Computed properties of ZrGe2Si3N8 (R-3m)

ZrGe2Si3N8 was built from Ge3Si3N8 (R-3m; itself made from Ge3N4 by substitution) by replacing 33.3% of the Ge by Zr in an ordered pattern.

We optimised the atoms and lattice with plane-wave PBEsol in Quantum ESPRESSO, keeping the symmetry. We then ran the hybrid B3LYP (VASP) on the result. For comparison we relaxed it with the machine-learned potential PET-OMat-S.

Computing times, on virtual CPUs of a shared server
Method | k-points | One run
PBEsol (Quantum ESPRESSO) | 5×5×5 | 2.8 min on 1 CPU
r2SCAN (GPAW) | 5×5×5 | not given
B3LYP (VASP) | 3×3×3 | not given
PET-OMat-S | n/a | under 1 s on 1 CPU
One run is the wall time to compute the 14-atom cell from scratch, at fixed geometry with those k-points, plus any analysis of its bands, orbitals and charges, which differs between methods.

data_ZrGe2Si3N8
_symmetry_space_group_name_H-M 'R-3m'
_symmetry_Int_Tables_number 166
_cell_length_a 5.736
_cell_length_b 5.736
_cell_length_c 14.372
_cell_angle_alpha 90
_cell_angle_beta 90
_cell_angle_gamma 120
loop_
_atom_site_label
_atom_site_fract_x
_atom_site_fract_y
_atom_site_fract_z
N1 0.1736 0.3473 0.0705
N2 0 0 0.2614
Si1 0 0.5 0
Zr1 0 0 0.5
Ge1 0 0 0.119

Zr has 6 N at 2.10 Å; Si has 6 N at 1.91 to 1.95 Å; Ge has 4 N at 1.86 to 2.05 Å.

Property | Method and value
Band gap (eV) | PBEsol gives 0.74, B3LYP gives 2.58
Formation energy (eV/atom) | PBEsol gives −0.752, PET-OMat-S gives −0.609
Volume per atom (Å³) | PBEsol gives 9.75, PET-OMat-S gives 10.00
Bulk modulus (GPa) | PET-OMat-S gives 212
Harmonic-mean electron mass (m_e) | PBEsol gives 0.281
Harmonic-mean hole mass (m_e) | PBEsol gives 0.50

In PBEsol the gap is direct; the valence edge is mainly N p; the conduction edge is mainly Zr d and Ge s. RevPBE in the program VASP disagrees on the formation energy, giving −0.397 eV/atom.

At 0 K, PET-OMat-S finds no imaginary vibration at the zone centre. Its PBEsol energy of mixing from Ge3Si3N8 and Zr3Si3N8 in the R-3m structure is +86 meV/atom.